Relaxed structures: YBi2SbS6

Sheets with different numbers of (100) layers were taken from layered YBi2SbS6, stacked as in the bulk. Indices refer to the conventional cell of the ordered crystal (Cm). Each sheet stands free in vacuum, and its atoms and in-plane lattice relaxed.

A sheet of YBi2SbS6 (Cm), 1 layer, relaxed in PBE+D3(BJ) (GPAW):
10
Lattice="6.9387 0 0 0 3.9449 0 0 0 19.4132" pbc="T T F"
S 4.525 0 6.49
S 1.183 1.972 6.486
Sb 2.346 0 7.763
Y 5.741 1.972 7.854
S 6.811 0 9.524
S 3.583 1.972 9.593
Bi 4.656 0 11.428
Bi 1.164 1.972 11.471
S 2.295 0 12.908
S 5.857 1.972 12.919

A sheet of YBi2SbS6 (Cm), 2 layers, relaxed in PBE+D3(BJ) (GPAW):
20
Lattice="6.946 0 0 0 3.9471 0 0 0 28.4876" pbc="T T F"
S 4.537 0 6.477
S 1.196 1.974 6.475
Sb 2.357 0 7.751
Y 5.757 1.974 7.836
S 6.827 0 9.502
S 3.599 1.974 9.579
Bi 4.669 0 11.41
Bi 1.175 1.974 11.441
S 2.312 0 12.863
S 5.871 1.974 12.903
S 0.112 0 15.597
S 3.46 1.974 15.592
Y 4.677 0 16.948
Sb 1.275 1.974 16.867
S 5.747 1.974 18.614
S 2.519 0 18.685
Bi 3.592 1.974 20.518
Bi 0.096 0 20.558
S 4.796 0 22.006
S 1.228 1.974 21.993
